Relaxed structures: MgCN2

In MgCN2, a fraction x of the C atoms was replaced by Ge. Every composition used one cell of 12 atoms with 3 of these sites, and the atoms and the lattice relaxed.

MgCN2 (C2/m), relaxed in r2SCAN (VASP):
{"group": "C2/m", "cell": {"a": 5.638, "b": 3.254, "c": 5.074, "beta": 111.86}, "sites": [["C", "2d", 0, 0.5, 0.5], ["Mg", "2a", 0, 0, 0], ["N", "4i", 0.0862, 0.5, 0.7602]]}

MgCN2 (C2/m), relaxed in HSE06 (VASP):
{"group": "C2/m", "cell": {"a": 5.664, "b": 3.269, "c": 5.069, "beta": 111.95}, "sites": [["C", "2d", 0, 0.5, 0.5], ["Mg", "2a", 0, 0, 0], ["N", "4i", 0.0863, 0.5, 0.7598]]}

Mg3GeC2N6 (C2/m), relaxed in PBEsol (VASP):
{"group": "C2/m", "cell": {"a": 5.7, "b": 9.851, "c": 5.132, "beta": 104.27}, "sites": [["C", "4h", 0, 0.1722, 0.5], ["Ge", "2d", 0, 0.5, 0.5], ["Mg", "2a", 0, 0, 0], ["Mg", "4g", 0, 0.3301, 0], ["N", "4i", 0.1397, 0.5, 0.825], ["N", "8j", 0.1043, 0.1718, 0.742]]}

Mg3GeC2N6 (C2/m), relaxed in HSE06 (VASP):
{"group": "C2/m", "cell": {"a": 5.736, "b": 9.89, "c": 5.18, "beta": 105.71}, "sites": [["C", "4h", 0, 0.1726, 0.5], ["Ge", "2d", 0, 0.5, 0.5], ["Mg", "2a", 0, 0, 0], ["Mg", "4g", 0, 0.3309, 0], ["N", "4i", 0.136, 0.5, 0.824], ["N", "8j", 0.0986, 0.1724, 0.7421]]}

Mg3Ge2CN6 (C2/m), unstable to distortion according to a learned potential, relaxed in PBEsol (VASP):
{"group": "C2/m", "cell": {"a": 5.587, "b": 10.033, "c": 5.202, "beta": 97.37}, "sites": [["C", "2d", 0, 0.5, 0.5], ["Ge", "4h", 0, 0.1591, 0.5], ["Mg", "2a", 0, 0, 0], ["Mg", "4g", 0, 0.3288, 0], ["N", "4i", 0.128, 0.5, 0.7133], ["N", "8j", 0.1523, 0.1639, 0.8006]]}
